Relaxed structures: RbCdCO3F

In RbCdCO3F, every Cd atom was replaced by Ca, Zn or Hg. Each began in the structure of RbCdCO3F, and the atoms and the lattice relaxed within its symmetry.

RbZnCO3F (P-6m2), unstable to distortion according to a learned potential, relaxed in PBEsol (VASP):
{"group": "P-6m2", "cell": {"a": 5.006, "c": 4.269}, "sites": [["C", "1b", 0, 0, 0.5], ["F", "1c", "1/3", "2/3", 0], ["O", "3k", 0.2965, 0.1482, 0.5], ["Rb", "1e", "2/3", "1/3", 0], ["Zn", "1d", "1/3", "2/3", 0.5]]}

RbHgCO3F (P-6m2), unstable to distortion according to a learned potential, relaxed in PBEsol (VASP):
{"group": "P-6m2", "cell": {"a": 5.14, "c": 4.665}, "sites": [["C", "1b", 0, 0, 0.5], ["F", "1c", "1/3", "2/3", 0], ["Hg", "1d", "1/3", "2/3", 0.5], ["O", "3k", 0.2905, 0.1453, 0.5], ["Rb", "1e", "2/3", "1/3", 0]]}

RbHgCO3F (P-6m2), held on the lattice of RbCdCO3F, relaxed in r2SCAN (VASP):
{"group": "P-6m2", "cell": {"a": 5.095, "c": 4.571}, "sites": [["C", "1b", 0, 0, 0.5], ["F", "1c", "1/3", "2/3", 0], ["Hg", "1d", "1/3", "2/3", 0.5], ["O", "3k", 0.2917, 0.1458, 0.5], ["Rb", "1e", "2/3", "1/3", 0]]}

RbHgCO3F (P-6m2), held on the lattice of RbCdCO3F, relaxed in PBEsol (VASP):
{"group": "P-6m2", "cell": {"a": 5.084, "c": 4.553}, "sites": [["C", "1b", 0, 0, 0.5], ["F", "1c", "1/3", "2/3", 0], ["Hg", "1d", "1/3", "2/3", 0.5], ["O", "3k", 0.2931, 0.1465, 0.5], ["Rb", "1e", "2/3", "1/3", 0]]}
